Relaxed structures: Mg2In7

Films of Mg2In7 with (0001) faces were cut to different thicknesses. Each has the bulk's composition, and bare surfaces. The in-plane lattice was held at the bulk's, and all atoms relaxed.

Mg2In7 (P-31m), relaxed in r2SCAN:
{"group": "P-31m", "cell": {"a": 6.011, "c": 7.201}, "sites": [["In", "1a", 0, 0, 0], ["In", "6k", 0, 0.3373, 0.3308], ["Mg", "2c", "1/3", "2/3", 0]]}

Mg2In7 (P-31m), relaxed in PBEsol:
{"group": "P-31m", "cell": {"a": 5.947, "c": 7.205}, "sites": [["In", "1a", 0, 0, 0], ["In", "6k", 0, 0.3369, 0.3311], ["Mg", "2c", "1/3", "2/3", 0]]}

Mg2In7 (P-31m), relaxed in r2SCAN+SOC:
{"group": "P-31m", "cell": {"a": 6.01, "c": 7.193}, "sites": [["In", "1a", 0, 0, 0], ["In", "6k", 0, 0.3372, 0.3309], ["Mg", "2c", "1/3", "2/3", 0]]}

The (0001) surface of Mg2In7 (P-31m), 7.3 Å film, relaxed in r2SCAN:
9
Lattice="6.0111 0 0 -3.0056 5.2058 0 0 0 17.8598" pbc="T T F"
In 4.089 0 6.31
In 0.961 1.665 6.31
In -2.044 3.541 6.31
In 0 0 8.93
Mg 3.006 1.735 8.93
Mg 0 3.471 8.93
In 1.922 0 11.55
In -0.961 1.665 11.55
In 2.044 3.541 11.55

The (0001) surface of Mg2In7 (P-31m), 7.3 Å film, relaxed in PBEsol:
9
Lattice="5.9468 0 0 -2.9734 5.1501 0 0 0 17.8598" pbc="T T F"
In 4.033 0 6.323
In 0.957 1.658 6.323
In -2.016 3.492 6.323
In 0 0 8.93
Mg 2.973 1.717 8.93
Mg 0 3.433 8.93
In 1.914 0 11.537
In -0.957 1.658 11.537
In 2.016 3.492 11.537

The (0001) surface of Mg2In7 (P-31m), 7.3 Å film, relaxed in r2SCAN+SOC:
9
Lattice="6.0097 0 0 -3.0048 5.2045 0 0 0 17.8598" pbc="T T F"
In 4.089 0 6.313
In 0.961 1.664 6.313
In -2.044 3.541 6.313
In 0 0 8.93
Mg 3.005 1.735 8.93
Mg 0 3.47 8.93
In 1.921 0 11.547
In -0.961 1.664 11.547
In 2.044 3.541 11.547

The (0001) surface of Mg2In7 (P-31m), 14.6 Å film, relaxed in r2SCAN:
18
Lattice="6.0111 0 0 -3.0056 5.2058 0 0 0 25.1733" pbc="T T F"
In 3.991 0 6.446
In 1.01 1.749 6.446
In -1.996 3.457 6.446
In 0 0 8.99
Mg 3.006 1.735 8.991
Mg 0 3.471 8.991
In 2.031 0 11.368
In -1.015 1.759 11.368
In 1.99 3.447 11.368
In 3.98 0 13.805
In 1.015 1.759 13.805
In -1.99 3.447 13.805
In 0 0 16.184
Mg 3.006 1.735 16.182
Mg 0 3.471 16.182
In 2.02 0 18.727
In -1.01 1.749 18.727
In 1.996 3.457 18.727

The (0001) surface of Mg2In7 (P-31m), 14.6 Å film, relaxed in PBEsol:
18
Lattice="5.9468 0 0 -2.9734 5.1501 0 0 0 25.1733" pbc="T T F"
In 3.949 0 6.434
In 0.999 1.73 6.434
In -1.974 3.42 6.434
In 0 0 8.978
Mg 2.973 1.717 8.981
Mg 0 3.433 8.981
In 2.007 0 11.371
In -1.004 1.738 11.371
In 1.97 3.412 11.371
In 3.94 0 13.802
In 1.004 1.738 13.802
In -1.97 3.412 13.802
In 0 0 16.195
Mg 2.973 1.717 16.193
Mg 0 3.433 16.193
In 1.998 0 18.739
In -0.999 1.73 18.739
In 1.974 3.42 18.739

The (0001) surface of Mg2In7 (P-31m), 14.6 Å film, relaxed in r2SCAN+SOC:
18
Lattice="6.0097 0 0 -3.0048 5.2045 0 0 0 25.1733" pbc="T T F"
In 3.992 0 6.457
In 1.009 1.748 6.457
In -1.996 3.457 6.457
In 0 0 8.997
Mg 3.005 1.735 8.996
Mg 0 3.47 8.996
In 2.031 0 11.371
In -1.015 1.759 11.371
In 1.989 3.446 11.371
In 3.979 0 13.803
In 1.015 1.759 13.803
In -1.989 3.446 13.803
In 0 0 16.176
Mg 3.005 1.735 16.177
Mg 0 3.47 16.177
In 2.018 0 18.717
In -1.009 1.748 18.717
In 1.996 3.457 18.717

The (0001) surface of Mg2In7 (P-31m), 21.9 Å film, relaxed in r2SCAN:
27
Lattice="6.0111 0 0 -3.0056 5.2058 0 0 0 32.4867" pbc="T T F"
In 3.952 0 6.589
In 1.029 1.783 6.589
In -1.976 3.423 6.589
In 0 0 9.098
Mg 3.006 1.735 9.138
Mg 0 3.471 9.138
In 2.021 0 11.504
In -1.01 1.75 11.504
In 1.995 3.456 11.504
In 3.955 0 13.919
In 1.028 1.78 13.919
In -1.978 3.425 13.919
In 0 0 16.243
Mg 3.006 1.735 16.243
Mg 0 3.471 16.243
In 2.056 0 18.568
In -1.028 1.78 18.568
In 1.978 3.425 18.568
In 3.99 0 20.983
In 1.01 1.75 20.983
In -1.995 3.456 20.983
Mg 3.006 1.735 23.349
Mg 0 3.471 23.349
In 0 0 23.389
In 2.059 0 25.898
In -1.029 1.783 25.898
In 1.976 3.423 25.898

The (0001) surface of Mg2In7 (P-31m), 21.9 Å film, relaxed in PBEsol:
27
Lattice="5.9468 0 0 -2.9734 5.1501 0 0 0 32.4867" pbc="T T F"
In 3.921 0 6.559
In 1.013 1.754 6.559
In -1.96 3.396 6.559
In 0 0 9.073
Mg 2.973 1.717 9.103
Mg 0 3.433 9.103
In 2.003 0 11.479
In -1.002 1.735 11.479
In 1.972 3.415 11.479
In 3.922 0 13.899
In 1.012 1.753 13.899
In -1.961 3.397 13.899
In 0 0 16.243
Mg 2.973 1.717 16.243
Mg 0 3.433 16.243
In 2.025 0 18.588
In -1.012 1.753 18.588
In 1.961 3.397 18.588
In 3.943 0 21.008
In 1.002 1.735 21.008
In -1.972 3.415 21.008
In 0 0 23.414
Mg 2.973 1.717 23.384
Mg 0 3.433 23.384
In 2.026 0 25.928
In -1.013 1.754 25.928
In 1.96 3.396 25.928

The (0001) surface of Mg2In7 (P-31m), 21.9 Å film, relaxed in r2SCAN+SOC:
27
Lattice="6.0097 0 0 -3.0048 5.2045 0 0 0 32.4867" pbc="T T F"
In 3.949 0 6.605
In 1.03 1.784 6.605
In -1.975 3.42 6.605
In 0 0 9.106
Mg 3.005 1.735 9.148
Mg 0 3.47 9.148
In 2.018 0 11.51
In -1.009 1.747 11.51
In 1.996 3.457 11.51
In 3.954 0 13.92
In 1.028 1.78 13.92
In -1.977 3.425 13.92
In 0 0 16.243
Mg 3.005 1.735 16.243
Mg 0 3.47 16.243
In 2.055 0 18.566
In -1.028 1.78 18.566
In 1.977 3.425 18.566
In 3.992 0 20.976
In 1.009 1.747 20.976
In -1.996 3.457 20.976
Mg 3.005 1.735 23.338
Mg 0 3.47 23.338
In 0 0 23.381
In 2.061 0 25.882
In -1.03 1.784 25.882
In 1.975 3.42 25.882
